Relaxed structures: Bi2Ru2O7

Biaxial strain was applied to Bi2Ru2O7 in the (001) plane. Positive strain is tensile. Indices refer to the conventional cell of the ordered crystal (Fd-3m). The atoms and the rest of the lattice relaxed, so that the only stress is the imposed one.

Bi2Ru2O7 (Fd-3m), relaxed in LDA (VASP):
{"group": "Fd-3m", "origin": 2, "cell": {"a": 10.177}, "sites": [["Bi", "16d", 0, 0, 0.5], ["O", "8b", 0.125, 0.125, 0.625], ["O", "48f", 0.0781, 0.375, 0.375], ["Ru", "16c", 0, 0, 0]]}

Bi2Ru2O7 (Fd-3m), -1% biaxial strain in the (001) plane, relaxed in LDA (VASP):
{"group": "I4_1/amd", "origin": 2, "cell": {"a": 7.127, "c": 10.267}, "sites": [["Bi", "8c", 0, 0, 0], ["O", "4a", 0, 0.25, 0.875], ["O", "8e", 0, 0.25, 0.1711], ["O", "16g", 0.2034, 0.0466, 0.375], ["Ru", "8d", 0, 0, 0.5]]}

Bi2Ru2O7 (Fd-3m), -0.5% biaxial strain in the (001) plane, relaxed in LDA (VASP):
{"group": "I4_1/amd", "origin": 2, "cell": {"a": 7.163, "c": 10.22}, "sites": [["Bi", "8c", 0, 0, 0], ["O", "4a", 0, 0.25, 0.875], ["O", "8e", 0, 0.25, 0.1715], ["O", "16g", 0.2032, 0.0468, 0.375], ["Ru", "8d", 0, 0, 0.5]]}

Bi2Ru2O7 (Fd-3m), +0.5% biaxial strain in the (001) plane, relaxed in LDA (VASP):
{"group": "I4_1/amd", "origin": 2, "cell": {"a": 7.235, "c": 10.129}, "sites": [["Bi", "8d", 0, 0, 0.5], ["O", "4b", 0, 0.25, 0.375], ["O", "8e", 0, 0.25, 0.0777], ["O", "16g", 0.2028, 0.0472, 0.875], ["Ru", "8c", 0, 0, 0]]}

Bi2Ru2O7 (Fd-3m), +1% biaxial strain in the (001) plane, relaxed in LDA (VASP):
{"group": "I4_1/amd", "origin": 2, "cell": {"a": 7.271, "c": 10.085}, "sites": [["Bi", "8d", 0, 0, 0.5], ["O", "4b", 0, 0.25, 0.375], ["O", "8e", 0, 0.25, 0.0773], ["O", "16g", 0.2026, 0.0474, 0.875], ["Ru", "8c", 0, 0, 0]]}

Bi2Ru2O7 (Fd-3m), +1% biaxial strain in the (001) plane, other dimensions held, relaxed in LDA (VASP):
{"group": "I4_1/amd", "origin": 2, "cell": {"a": 7.271, "c": 10.167}, "sites": [["Bi", "8d", 0, 0, 0.5], ["O", "4b", 0, 0.25, 0.375], ["O", "8e", 0, 0.25, 0.0771], ["O", "16g", 0.2022, 0.0478, 0.875], ["Ru", "8c", 0, 0, 0]]}
